Relaxed structures: LaFe2Si2

In LaFe2Si2, every La atom was replaced by Pr, Nd, Gd or Lu. Each began in the structure of LaFe2Si2, and the atoms and the lattice relaxed within its symmetry.

LaFe2Si2 (I4/mmm), relaxed in PBEsol (our DFT code):
{"group": "I4/mmm", "cell": {"a": 4.009, "c": 9.786}, "sites": [["Fe", "4d", 0, 0.5, 0.25], ["La", "2a", 0, 0, 0], ["Si", "4e", 0, 0, 0.3564]]}

LaFe2Si2 (I4/mmm), relaxed in BLYP (VASP):
{"group": "I4/mmm", "cell": {"a": 4.11, "c": 10.26}, "sites": [["Fe", "4d", 0, 0.5, 0.25], ["La", "2a", 0, 0, 0], ["Si", "4e", 0, 0, 0.3499]]}

LaFe2Si2 (I4/mmm), relaxed in HISS (our DFT code):
{"group": "I4/mmm", "cell": {"a": 4.044, "c": 9.778}, "sites": [["Fe", "4d", 0, 0.5, 0.25], ["La", "2a", 0, 0, 0], ["Si", "4e", 0, 0, 0.3412]]}

LaFe2Si2 (I4/mmm), relaxed in WC (SIESTA):
{"group": "I4/mmm", "cell": {"a": 4.022, "c": 9.78}, "sites": [["Fe", "4d", 0, 0.5, 0.25], ["La", "2a", 0, 0, 0], ["Si", "4e", 0, 0, 0.3586]]}

NdFe2Si2 (I4/mmm), spin-polarized, relaxed in TM (VASP):
{"group": "I4/mmm", "cell": {"a": 3.985, "c": 9.418}, "sites": [["Fe", "4d", 0, 0.5, 0.25], ["Nd", "2a", 0, 0, 0], ["Si", "4e", 0, 0, 0.3637]]}

GdFe2Si2 (I4/mmm), spin-polarized, relaxed in TM (VASP):
{"group": "I4/mmm", "cell": {"a": 3.942, "c": 9.427}, "sites": [["Fe", "4d", 0, 0.5, 0.25], ["Gd", "2a", 0, 0, 0], ["Si", "4e", 0, 0, 0.3652]]}

LuFe2Si2 (I4/mmm), relaxed in BLYP (VASP):
{"group": "I4/mmm", "cell": {"a": 3.988, "c": 9.519}, "sites": [["Fe", "4d", 0, 0.5, 0.25], ["Lu", "2a", 0, 0, 0], ["Si", "4e", 0, 0, 0.3661]]}

LuFe2Si2 (I4/mmm), relaxed in TM (VASP):
{"group": "I4/mmm", "cell": {"a": 3.875, "c": 9.332}, "sites": [["Fe", "4d", 0, 0.5, 0.25], ["Lu", "2a", 0, 0, 0], ["Si", "4e", 0, 0, 0.3693]]}

LuFe2Si2 (I4/mmm), relaxed in HISS (our DFT code):
{"group": "I4/mmm", "cell": {"a": 3.942, "c": 9.023}, "sites": [["Fe", "4d", 0, 0.5, 0.25], ["Lu", "2a", 0, 0, 0], ["Si", "4e", 0, 0, 0.3553]]}

LuFe2Si2 (I4/mmm), relaxed in HSE06 (our DFT code):
{"group": "I4/mmm", "cell": {"a": 3.941, "c": 9.134}, "sites": [["Fe", "4d", 0, 0.5, 0.25], ["Lu", "2a", 0, 0, 0], ["Si", "4e", 0, 0, 0.3584]]}

LuFe2Si2 (I4/mmm), relaxed in WC (SIESTA):
{"group": "I4/mmm", "cell": {"a": 3.873, "c": 9.407}, "sites": [["Fe", "4d", 0, 0.5, 0.25], ["Lu", "2a", 0, 0, 0], ["Si", "4e", 0, 0, 0.3704]]}

GdFe2Si2 (I4/mmm), held on the lattice of LaFe2Si2, spin-polarized, relaxed in PBEsol (our DFT code):
{"group": "I4/mmm", "cell": {"a": 4.009, "c": 9.787}, "sites": [["Fe", "4d", 0, 0.5, 0.25], ["Gd", "2a", 0, 0, 0], ["Si", "4e", 0, 0, 0.3605]]}

GdFe2Si2 (I4/mmm), held on the lattice of LaFe2Si2, spin-polarized, relaxed in r2SCAN (our DFT code) (doubtful):
{"group": "I4/mmm", "cell": {"a": 4.04, "c": 9.966}, "sites": [["Fe", "4d", 0, 0.5, 0.25], ["Gd", "2a", 0, 0, 0], ["Si", "4e", 0, 0, 0.3804]]}

GdFe2Si2 (I4/mmm), held on the lattice of LaFe2Si2, spin-polarized, relaxed in TM (VASP):
{"group": "I4/mmm", "cell": {"a": 4.025, "c": 9.733}, "sites": [["Fe", "4d", 0, 0.5, 0.25], ["Gd", "2a", 0, 0, 0], ["Si", "4e", 0, 0, 0.3613]]}
